Relaxed structures: In2O3

In In2O3, a fraction x of the In atoms was replaced by Sc. Every composition used one cell of 10 atoms with 4 of these sites, and the atoms and the lattice relaxed.

Sc2O3 (R-3c), relaxed in PBE:
{"group": "R-3c", "cell": {"a": 5.361, "c": 14.327}, "sites": [["O", "18e", 0, 0.2998, 0.75], ["Sc", "12c", 0, 0, 0.144]]}
